TaNbMo2Co12 (P-6m2)

The starting structure is that of TaMoCo6 (P-6m2), with 1/2 of the Ta replaced by Nb in one ordered arrangement.

The geometry is from PBE (VASP, 450 eV cutoff) under symmetry constraints. Single-point runs followed with LDA (Quantum ESPRESSO). Values from the machine-learned potential PET-OMat-S follow a separate relaxation.

Computing times, on virtual CPUs of a shared server
Method | k-points | One run
PBE (VASP) | 7×7×4 | not given
LDA (Quantum ESPRESSO) | 7×7×4 | 10 min on 16 CPUs
LAK (VASP) | 7×7×4 | not given
PET-OMat-S | n/a | under 1 s on 1 CPU
One run is the wall time to compute the 16-atom cell from scratch, at fixed geometry with those k-points, plus any analysis of its bands, orbitals and charges, which differs between methods.

The density of states is a broadened average over interpolated bands, and can be 20% or more from the value at the Fermi level itself. The spins were started parallel, and another order may lie lower.

The crystal is hexagonal (P-6m2). Its primitive cell in extended XYZ format, in Å:
16
Lattice="-2.566 4.4444 0 -2.566 -4.4444 0 0 0 8.2346" pbc="T T T"
Co -2.566 3.04 6.178
Co -3.915 0.702 6.178
Co -1.216 0.702 6.178
Co -2.566 -3.004 0
Co -1.247 -0.72 0
Co -3.884 -0.72 0
Co -2.566 3.04 2.057
Co -3.915 0.702 2.057
Co -1.216 0.702 2.057
Co -2.566 -3.003 4.117
Co -1.248 -0.721 4.117
Co -3.884 -0.721 4.117
Nb -2.566 1.481 0
Mo -2.566 -1.481 6.177
Mo -2.566 -1.481 2.057
Ta -2.566 1.481 4.117

Formation energy (eV/atom): PBE gives −0.139, PET-OMat-S gives −0.138
Spin moment per atom (μB): PBE gives 0.25, LDA gives 0.00
Volume per atom (Å³): PBE gives 11.74, PET-OMat-S gives 11.74
Bulk modulus (GPa): PET-OMat-S gives 227
Density of states within 0.4 eV of E_F (states/eV per atom): PBE gives 0.94, LDA gives 1.02

It has no band gap in PBE, and the states at the Fermi level are mainly Co d.

At 0 K, PET-OMat-S finds no imaginary vibration in a supercell of 64 atoms.